Relaxed structures: Ni3Sn2Sb2

Films of Ni3Sn2Sb2 with (010) faces were cut to different thicknesses. Each has the bulk's composition, and bare surfaces. Indices refer to the conventional cell of the ordered crystal (Cm). The in-plane lattice was held at the bulk's, and all atoms relaxed.

Ni3Sn2Sb2 (Cm), relaxed in r2SCAN:
{"group": "Cm", "cell": {"a": 12.201, "b": 4.042, "c": 5.275, "beta": 103.11}, "sites": [["Ni", "2a", 0.0022, 0, 0.9975], ["Ni", "2a", 0.2157, 0, 0.334], ["Ni", "2a", 0.2782, 0.5, 0.6629], ["Sb", "2a", 0.0707, 0.5, 0.3071], ["Sb", "2a", 0.1768, 0, 0.8201], ["Sn", "2a", 0.33, 0.5, 0.1894], ["Sn", "2a", 0.4264, 0, 0.689]]}

Ni3Sn2Sb2 (Cm), relaxed in PBEsol:
{"group": "Cm", "cell": {"a": 12.123, "b": 4.026, "c": 5.246, "beta": 103.68}, "sites": [["Ni", "2a", 0.0023, 0, 0.9976], ["Ni", "2a", 0.2157, 0, 0.3338], ["Ni", "2a", 0.2782, 0.5, 0.6632], ["Sb", "2a", 0.0711, 0.5, 0.3073], ["Sb", "2a", 0.1752, 0, 0.8172], ["Sn", "2a", 0.331, 0.5, 0.1912], ["Sn", "2a", 0.4264, 0, 0.6895]]}

Ni3Sn2Sb2 (Cm), relaxed in r2SCAN+rVV10:
{"group": "Cm", "cell": {"a": 12.143, "b": 4.027, "c": 5.253, "beta": 103.26}, "sites": [["Ni", "2a", 0.0021, 0, 0.9973], ["Ni", "2a", 0.2156, 0, 0.3341], ["Ni", "2a", 0.2786, 0.5, 0.6632], ["Sb", "2a", 0.0704, 0.5, 0.3072], ["Sb", "2a", 0.1765, 0, 0.8196], ["Sn", "2a", 0.3302, 0.5, 0.19], ["Sn", "2a", 0.4266, 0, 0.6886]]}

The (010) surface of Ni3Sn2Sb2 (Cm), 4.0 Å film, relaxed in r2SCAN:
14
Lattice="12.1418 -0.0462 0 -1.0688 5.1654 0 0 0 15.0138" pbc="T T F"
Sb 10.495 1.512 6.039
Sn 0.546 3.609 6.038
Sb 4.145 0.801 6.615
Sn 6.969 4.308 6.58
Ni 8.087 2.037 6.871
Ni 3.01 3.061 6.882
Ni 12.109 -0.018 7.299
Ni 5.503 2.588 7.715
Ni 9.615 0.455 8.132
Ni 1.482 4.643 8.143
Sn 1.432 1.748 8.434
Sb 9.681 3.36 8.399
Sn 7.152 1.003 8.976
Sb 3.889 4.118 8.975

The (010) surface of Ni3Sn2Sb2 (Cm), 4.0 Å film, relaxed in PBEsol:
14
Lattice="12.0166 -0.0002 0 -1.0383 5.1427 0 0 0 15.0138" pbc="T T F"
Sb 10.402 1.529 6.048
Sn 0.542 3.619 6.039
Sb 4.107 0.784 6.619
Sn 6.914 4.344 6.595
Ni 7.994 2.049 6.852
Ni 3.007 3.078 6.854
Ni 11.986 0.024 7.341
Ni 5.458 2.595 7.673
Ni 9.534 0.506 8.16
Ni 1.467 4.621 8.162
Sn 1.425 1.773 8.418
Sb 9.596 3.355 8.394
Sn 7.07 1.048 8.975
Sb 3.874 4.101 8.966

The (010) surface of Ni3Sn2Sb2 (Cm), 4.0 Å film, relaxed in r2SCAN+rVV10:
14
Lattice="12.0759 -0.0358 0 -1.0586 5.1455 0 0 0 15.0138" pbc="T T F"
Sb 10.435 1.516 6.035
Sn 0.552 3.6 6.023
Sb 4.127 0.79 6.616
Sn 6.931 4.308 6.592
Ni 8.03 2.028 6.868
Ni 3.008 3.063 6.87
Ni 12.045 -0.012 7.295
Ni 5.478 2.579 7.719
Ni 9.575 0.472 8.144
Ni 1.463 4.619 8.146
Sn 1.422 1.753 8.422
Sb 9.636 3.345 8.398
Sn 7.12 1.009 8.991
Sb 3.867 4.106 8.979

The (010) surface of Ni3Sn2Sb2 (Cm), 6.0 Å film, relaxed in r2SCAN:
21
Lattice="12.1418 -0.0462 0 -1.0688 5.1654 0 0 0 17.0275" pbc="T T F"
Sb 3.77 0.845 6.243
Sb 10.722 1.077 6.357
Sn 7.275 4.39 6.354
Ni 5.56 2.538 6.645
Ni 8.227 1.926 6.685
Ni 2.83 3.221 6.715
Sn 0.237 3.86 6.784
Ni 11.997 -0.016 8.514
Ni 9.396 0.581 8.514
Sn 6.62 1.224 8.514
Sn 1.727 1.74 8.514
Sb 9.295 3.293 8.514
Sb 4.497 3.796 8.514
Ni 2.097 4.813 8.514
Sn 0.237 3.86 10.244
Ni 8.227 1.926 10.343
Ni 2.83 3.221 10.312
Ni 5.56 2.538 10.382
Sb 10.722 1.077 10.671
Sn 7.275 4.39 10.673
Sb 3.77 0.845 10.784

The (010) surface of Ni3Sn2Sb2 (Cm), 6.0 Å film, relaxed in PBEsol:
21
Lattice="12.0166 -0.0002 0 -1.0383 5.1427 0 0 0 17.0275" pbc="T T F"
Sb 3.76 0.821 6.288
Sb 10.651 1.126 6.376
Sn 7.193 4.409 6.406
Ni 5.502 2.553 6.636
Ni 8.15 1.955 6.687
Ni 2.827 3.214 6.698
Sn 0.218 3.856 6.747
Ni 11.881 0.057 8.514
Ni 9.306 0.602 8.514
Sn 6.55 1.261 8.514
Sn 1.711 1.771 8.514
Sb 9.265 3.291 8.514
Sb 4.457 3.808 8.514
Ni 2.028 4.765 8.514
Ni 8.15 1.955 10.34
Ni 2.827 3.214 10.33
Sn 0.218 3.856 10.28
Ni 5.502 2.553 10.392
Sn 7.193 4.409 10.622
Sb 3.76 0.821 10.739
Sb 10.651 1.126 10.651

The (010) surface of Ni3Sn2Sb2 (Cm), 6.0 Å film, relaxed in r2SCAN+rVV10:
21
Lattice="12.0759 -0.0358 0 -1.0586 5.1455 0 0 0 17.0275" pbc="T T F"
Sb 3.753 0.828 6.249
Sb 10.683 1.09 6.363
Sn 7.232 4.387 6.363
Ni 5.528 2.531 6.644
Ni 8.186 1.93 6.685
Ni 2.82 3.21 6.708
Sn 0.229 3.846 6.77
Ni 11.938 0.001 8.514
Ni 9.348 0.587 8.514
Sn 6.587 1.227 8.514
Sn 1.721 1.747 8.514
Sb 9.254 3.287 8.514
Sb 4.474 3.786 8.514
Ni 2.065 4.781 8.514
Ni 8.186 1.93 10.342
Ni 2.82 3.21 10.32
Sn 0.229 3.846 10.257
Ni 5.528 2.531 10.384
Sb 10.683 1.09 10.665
Sn 7.232 4.387 10.665
Sb 3.753 0.828 10.778

The (010) surface of Ni3Sn2Sb2 (Cm), 8.1 Å film, relaxed in r2SCAN:
28
Lattice="12.1418 -0.0462 0 -1.0688 5.1654 0 0 0 19.0413" pbc="T T F"
Sb 3.829 0.763 6.355
Sb 10.702 1.151 6.389
Sn 7.174 4.395 6.382
Sn 0.281 3.87 6.506
Ni 8.16 1.9 6.725
Ni 2.925 3.219 6.692
Ni 5.547 2.51 6.814
Ni 12.085 -0.03 8.311
Sn 1.731 1.794 8.391
Sb 9.302 3.336 8.384
Ni 9.372 0.562 8.598
Sb 4.457 3.825 8.608
Ni 1.868 4.644 8.561
Sn 6.681 1.291 8.703
Sn 0.076 3.896 10.338
Sb 11.062 1.219 10.433
Ni 2.767 3.167 10.443
Ni 8.473 2.038 10.48
Sb 3.766 0.776 10.657
Ni 5.48 2.576 10.731
Sn 7.268 4.353 10.65
Ni -1.058 5.116 12.227
Ni 9.531 0.614 12.35
Ni 1.555 4.505 12.316
Sn 6.887 1.264 12.535
Sn 1.638 1.835 12.659
Sb 9.366 3.323 12.686
Sb 4.097 3.757 12.652

The (010) surface of Ni3Sn2Sb2 (Cm), 8.1 Å film, relaxed in PBEsol:
28
Lattice="12.0166 -0.0002 0 -1.0383 5.1427 0 0 0 19.0413" pbc="T T F"
Sb 3.814 0.755 6.388
Sb 10.62 1.189 6.406
Sn 7.092 4.426 6.412
Sn 0.274 3.856 6.509
Ni 8.075 1.933 6.724
Ni 2.914 3.212 6.689
Ni 5.503 2.52 6.798
Ni 11.963 0.019 8.324
Sn 1.711 1.806 8.405
Sb 9.238 3.344 8.392
Ni 9.279 0.595 8.593
Sb 4.427 3.824 8.609
Ni 1.857 4.63 8.559
Sn 6.609 1.318 8.705
Sn 0.081 3.889 10.337
Sb 10.954 1.252 10.432
Ni 2.752 3.166 10.449
Ni 8.384 2.059 10.483
Sb 3.749 0.773 10.649
Sn 7.2 4.377 10.636
Ni 5.435 2.591 10.718
Ni -1.025 5.092 12.244
Ni 1.548 4.504 12.318
Ni 9.442 0.64 12.352
Sn 6.801 1.285 12.532
Sn 1.603 1.854 12.629
Sb 4.092 3.76 12.636
Sb 9.303 3.326 12.653

The (010) surface of Ni3Sn2Sb2 (Cm), 8.1 Å film, relaxed in r2SCAN+rVV10:
28
Lattice="12.0759 -0.0358 0 -1.0586 5.1455 0 0 0 19.0413" pbc="T T F"
Sb 3.811 0.756 6.363
Sb 10.658 1.158 6.392
Sn 7.134 4.391 6.389
Sn 0.275 3.852 6.51
Ni 8.117 1.901 6.724
Ni 2.913 3.211 6.692
Ni 5.519 2.505 6.811
Ni 12.023 -0.02 8.319
Sn 1.723 1.795 8.399
Sb 9.257 3.327 8.388
Ni 9.326 0.57 8.596
Sb 4.438 3.814 8.609
Ni 1.851 4.625 8.564
Sn 6.642 1.292 8.701
Sn 0.075 3.882 10.341
Sb 11.006 1.223 10.432
Ni 2.759 3.161 10.445
Ni 8.419 2.034 10.478
Sn 7.231 4.35 10.642
Sb 3.748 0.772 10.653
Ni 5.456 2.571 10.723
Ni -1.048 5.096 12.23
Ni 9.48 0.621 12.349
Ni 1.549 4.492 12.317
Sn 6.842 1.262 12.532
Sb 4.091 3.749 12.65
Sn 1.625 1.836 12.653
Sb 9.32 3.311 12.678

The (010) surface of Ni3Sn2Sb2 (Cm), 10.1 Å film, relaxed in r2SCAN:
35
Lattice="12.1418 -0.0462 0 -1.0688 5.1654 0 0 0 21.0551" pbc="T T F"
Sb 3.743 0.792 6.349
Sb 10.787 1.105 6.389
Sn 7.245 4.362 6.39
Sn 0.203 3.931 6.481
Ni 8.238 1.881 6.702
Ni 5.53 2.514 6.729
Ni 2.87 3.225 6.711
Sn 1.659 1.851 8.434
Sb 9.361 3.277 8.431
Ni 12.104 -0.045 8.461
Sb 4.449 3.826 8.542
Ni 9.438 0.556 8.576
Sn 6.678 1.276 8.578
Ni 1.749 4.631 8.567
Sb 3.74 0.806 10.528
Sb 11.051 1.189 10.528
Ni 8.419 1.928 10.528
Ni 5.518 2.55 10.528
Ni 2.784 3.232 10.528
Sn 0.075 3.957 10.528
Sn 7.293 4.35 10.528
Ni 9.438 0.556 12.479
Sn 6.678 1.276 12.477
Sb 4.449 3.826 12.513
Ni 1.749 4.631 12.488
Ni 12.104 -0.045 12.594
Sn 1.659 1.851 12.621
Sb 9.361 3.277 12.624
Ni 5.53 2.514 14.326
Ni 2.87 3.225 14.344
Ni 8.238 1.881 14.353
Sn 0.203 3.931 14.574
Sb 3.743 0.792 14.707
Sb 10.787 1.105 14.666
Sn 7.245 4.362 14.665

The (010) surface of Ni3Sn2Sb2 (Cm), 10.1 Å film, relaxed in PBEsol:
35
Lattice="12.0166 -0.0002 0 -1.0383 5.1427 0 0 0 21.0551" pbc="T T F"
Sb 3.73 0.786 6.397
Sb 10.708 1.145 6.417
Sn 7.168 4.385 6.423
Sn 0.194 3.916 6.489
Ni 8.16 1.914 6.704
Ni 5.485 2.526 6.722
Ni 2.85 3.217 6.711
Sb 9.295 3.289 8.443
Ni 11.981 0.002 8.477
Sn 1.633 1.864 8.454
Sb 4.413 3.827 8.548
Ni 9.34 0.585 8.58
Sn 6.613 1.302 8.584
Ni 1.746 4.622 8.574
Sb 3.725 0.807 10.528
Sb 10.938 1.224 10.528
Ni 8.333 1.957 10.528
Ni 5.471 2.563 10.528
Ni 2.77 3.226 10.528
Sn 0.084 3.949 10.528
Sn 7.221 4.368 10.528
Ni 9.34 0.585 12.475
Sn 6.613 1.302 12.471
Sb 4.413 3.827 12.507
Ni 1.746 4.622 12.481
Ni 11.981 0.002 12.578
Sn 1.633 1.864 12.601
Sb 9.295 3.289 12.612
Ni 5.485 2.526 14.333
Ni 2.85 3.217 14.344
Ni 8.16 1.914 14.351
Sb 10.708 1.145 14.638
Sn 0.194 3.916 14.566
Sn 7.168 4.385 14.632
Sb 3.73 0.786 14.658

The (010) surface of Ni3Sn2Sb2 (Cm), 10.1 Å film, relaxed in r2SCAN+rVV10:
35
Lattice="12.0759 -0.0358 0 -1.0586 5.1455 0 0 0 21.0551" pbc="T T F"
Sb 3.728 0.785 6.356
Sb 10.737 1.113 6.398
Sn 7.205 4.356 6.399
Sn 0.202 3.913 6.492
Ni 8.196 1.888 6.705
Ni 5.5 2.511 6.731
Ni 2.854 3.212 6.711
Sn 1.653 1.847 8.446
Sb 9.313 3.271 8.442
Sb 4.425 3.816 8.546
Ni 10.982 5.109 8.47
Ni 9.386 0.562 8.58
Sn 6.642 1.279 8.581
Ni 1.744 4.613 8.574
Sb 3.729 0.801 10.528
Sb 10.993 1.193 10.528
Ni 8.371 1.932 10.528
Ni 5.491 2.547 10.528
Ni 2.772 3.22 10.528
Sn 0.08 3.94 10.528
Sn 7.248 4.348 10.528
Ni 9.386 0.562 12.475
Sn 6.642 1.279 12.475
Sb 4.425 3.816 12.509
Ni 1.744 4.613 12.481
Sn 1.653 1.847 12.61
Sb 9.313 3.271 12.613
Ni 10.982 5.109 12.585
Ni 5.5 2.511 14.324
Ni 2.854 3.212 14.344
Ni 8.196 1.888 14.35
Sn 0.202 3.913 14.563
Sb 3.728 0.785 14.699
Sb 10.737 1.113 14.657
Sn 7.205 4.356 14.656
